Tetragonal Ca2Cu3AlGe4 from first principles

The starting structure is a calculated one from the Alexandria database (agm004509639).

Method
The geometry is from r2SCAN (VASP, 500 eV cutoff) under symmetry constraints. Values from the machine-learned potential PET-OMat-S follow a separate relaxation.

Computing times, on virtual CPUs of a shared Intel Xeon server
Method | k-points | One run
r2SCAN (VASP) | 7×7×3 | not given
r2SCAN (GPAW) | 7×7×3 | 3 min on 4 CPUs
LAK (VASP) | 7×7×3 | not given
TM (VASP) | 7×7×3 | not given
PET-OMat-S | n/a | under 1 s on 1 CPU
One run is the wall time to compute the 10-atom cell from scratch, at fixed geometry with those k-points, plus any analysis of its bands, orbitals and charges, which differs between methods.

The density of states is a broadened average over interpolated bands, and can be 20% or more from the value at the Fermi level itself.

Structure
The crystal is tetragonal (P-4m2). Its primitive cell in fractional coordinates:
a, b, c = 4.046, 4.046, 10.78 Å; α, β, γ = 90°, 90°, 90°
Al 0.5 0.5 0
Ca 0 0.5 0.2549
Ca 0.5 0 0.7451
Cu 0 0 0
Cu 0 0.5 0.635
Cu 0.5 0 0.365
Ge 0.5 0.5 0.5
Ge 0 0 0.5
Ge 0 0.5 0.8574
Ge 0.5 0 0.1426

Properties
Property | Method and value
Formation energy (eV/atom) | r2SCAN gives −0.422, PET-OMat-S gives −0.389
Volume per atom (Å³) | r2SCAN gives 17.64, PET-OMat-S gives 18.08
Bulk modulus (GPa) | PET-OMat-S gives 74
Density of states at E_F (states/eV per atom) | r2SCAN gives 0.25

It has no band gap in r2SCAN, and the states at the Fermi level are mainly Ge p and Cu d.

Stability
At 0 K, PET-OMat-S finds no imaginary vibration in a supercell of 40 atoms.